Relaxed structures: NbN

Biaxial strain was applied to NbN in the (10-10) plane. Positive strain is tensile. The atoms and the rest of the lattice relaxed, so that the only stress is the imposed one.

NbN (P-6m2), -1.2% biaxial strain in the (10-10) plane, relaxed in PBE (VASP):
{"group": "Amm2", "cell": {"a": 2.846, "b": 2.924, "c": 5.163}, "sites": [["N", "2a", 0, 0, 0.3338], ["Nb", "2b", 0.5, 0, 0.6662]]}

NbN (P-6m2), -3.6% biaxial strain in the (10-10) plane, relaxed in PBE (VASP):
{"group": "Amm2", "cell": {"a": 2.777, "b": 2.853, "c": 5.239}, "sites": [["N", "2a", 0, 0, 0.3351], ["Nb", "2b", 0.5, 0, 0.6649]]}

NbN (P-6m2), -3.6% biaxial strain in the (10-10) plane, other dimensions held, relaxed in PBE (VASP):
{"group": "Amm2", "cell": {"a": 2.777, "b": 2.853, "c": 5.126}, "sites": [["N", "2a", 0, 0, 0.3347], ["Nb", "2b", 0.5, 0, 0.6653]]}
